Relaxed structures: MoSi2

Films of MoSi2 with (0001) faces were cut to different thicknesses. Each has the bulk's composition, and bare surfaces. The in-plane lattice was held at the bulk's, and all atoms relaxed.

The (0001) surface of MoSi2 (P6222), 4.4 Å film, relaxed in r2SCAN (VASP):
6
Lattice="4.5869 0 0 -2.2935 3.9724 0 0 0 15.2045" pbc="T T F"
Mo 2.293 0 6.544
Si 0.034 1.344 6.518
Si 2.259 2.628 6.518
Si 3.406 0.642 8.686
Mo 1.147 1.986 8.66
Si -1.112 3.33 8.686

The (0001) surface of MoSi2 (P6222), 6.6 Å film, relaxed in r2SCAN (VASP):
9
Lattice="4.5869 0 0 -2.2935 3.9724 0 0 0 17.409" pbc="T T F"
Si 0.028 1.367 6.482
Si 2.266 2.605 6.482
Mo 2.293 0 6.663
Si 3.503 0.626 8.704
Mo 1.147 1.986 8.704
Si -1.21 3.347 8.704
Mo -1.147 1.986 10.746
Si 1.17 0.708 10.927
Si 1.123 3.265 10.927

The (0001) surface of MoSi2 (P6222), 8.8 Å film, relaxed in r2SCAN (VASP):
12
Lattice="4.5869 0 0 -2.2935 3.9724 0 0 0 19.6135" pbc="T T F"
Si 0.042 1.36 6.487
Si 2.251 2.613 6.487
Mo 2.293 0 6.67
Si 3.488 0.648 8.698
Mo 1.147 1.986 8.739
Si -1.195 3.324 8.698
Si 1.099 0.648 10.915
Mo -1.147 1.986 10.874
Si 1.195 3.324 10.915
Mo 2.293 0 12.944
Si -0.042 1.36 13.127
Si 2.335 2.613 13.127

The (0001) surface of MoSi2 (P6222), 11.0 Å film, relaxed in r2SCAN (VASP):
15
Lattice="4.5869 0 0 -2.2935 3.9724 0 0 0 21.8179" pbc="T T F"
Si 0.042 1.366 6.489
Si 2.251 2.607 6.489
Mo 2.293 0 6.682
Si 3.492 0.658 8.705
Si -1.199 3.314 8.705
Mo 1.147 1.986 8.75
Si 1.123 0.648 10.909
Mo -1.147 1.986 10.909
Si 1.171 3.324 10.909
Mo 2.293 0 13.067
Si -0.023 1.277 13.113
Si 2.316 2.695 13.113
Mo 1.147 1.986 15.136
Si 3.383 0.646 15.329
Si -1.089 3.326 15.329
